Relaxed structures: Hf2ZrS3Se3

In Hf2ZrS3Se3, one Zr atom in 4 was replaced by V or Y. All runs used one cell of 36 atoms, in which the atoms and the lattice relaxed.

Hf2ZrS3Se3 (P3m1), relaxed in PBE+D3(BJ) (GPAW):
{"group": "P3m1", "cell": {"a": 3.675, "c": 17.705}, "sites": [["Hf", "1a", 0, 0, 0.0011], ["Hf", "1a", 0, 0, 0.6671], ["S", "1b", "1/3", "2/3", 0.9205], ["S", "1c", "2/3", "1/3", 0.0816], ["S", "1c", "2/3", "1/3", 0.4158], ["Se", "1b", "1/3", "2/3", 0.2433], ["Se", "1b", "1/3", "2/3", 0.5765], ["Se", "1c", "2/3", "1/3", 0.7577], ["Zr", "1a", 0, 0, 0.3363]]}

V substituting for Zr in Hf2ZrS3Se3 (P3m1), 1 in 4, spin-polarized, relaxed in PBE+D3(BJ) (GPAW):
{"group": "P3m1", "cell": {"a": 7.287, "c": 17.676}, "sites": [["Hf", "1a", 0, 0, 0.0016], ["Hf", "1a", 0, 0, 0.6668], ["Hf", "3d", 0, 0.5, 0.6658], ["Hf", "3d", 0, 0.5, 0.0022], ["S", "1b", "1/3", "2/3", 0.0838], ["S", "1b", "1/3", "2/3", 0.4183], ["S", "1c", "2/3", "1/3", 0.9206], ["S", "3d", 0.167, 0.3339, 0.9203], ["S", "3d", 0.3136, 0.1568, 0.413], ["S", "3d", 0.3327, 0.1664, 0.0833], ["Se", "1b", "1/3", "2/3", 0.7574], ["Se", "1c", "2/3", "1/3", 0.2438], ["Se", "1c", "2/3", "1/3", 0.5738], ["Se", "3d", 0.1612, 0.3224, 0.2454], ["Se", "3d", 0.1661, 0.3322, 0.5747], ["Se", "3d", 0.3343, 0.1671, 0.7578], ["V", "1a", 0, 0, 0.3308], ["Zr", "3d", 0.5009, 0.0017, 0.3386]]}

Y substituting for Zr in Hf2ZrS3Se3 (P3m1), 1 in 4, relaxed in PBE+D3(BJ) (GPAW):
{"group": "P3m1", "cell": {"a": 7.372, "c": 17.643}, "sites": [["Hf", "1a", 0, 0, 0.0013], ["Hf", "1a", 0, 0, 0.6668], ["Hf", "3d", 0.5, 0, 0.0011], ["Hf", "3d", 0.5, 0.0001, 0.667], ["S", "1b", "1/3", "2/3", 0.0809], ["S", "1b", "1/3", "2/3", 0.4162], ["S", "1c", "2/3", "1/3", 0.9199], ["S", "3d", 0.1665, 0.333, 0.9201], ["S", "3d", 0.3336, 0.1668, 0.0812], ["S", "3d", 0.3521, 0.1761, 0.4186], ["Se", "1b", "1/3", "2/3", 0.7582], ["Se", "1c", "2/3", "1/3", 0.2416], ["Se", "1c", "2/3", "1/3", 0.5766], ["Se", "3d", 0.1668, 0.3336, 0.5761], ["Se", "3d", 0.1716, 0.3433, 0.2415], ["Se", "3d", 0.333, 0.1665, 0.7581], ["Y", "1a", 0, 0, 0.3398], ["Zr", "3d", 0.5002, 0.0004, 0.3359]]}
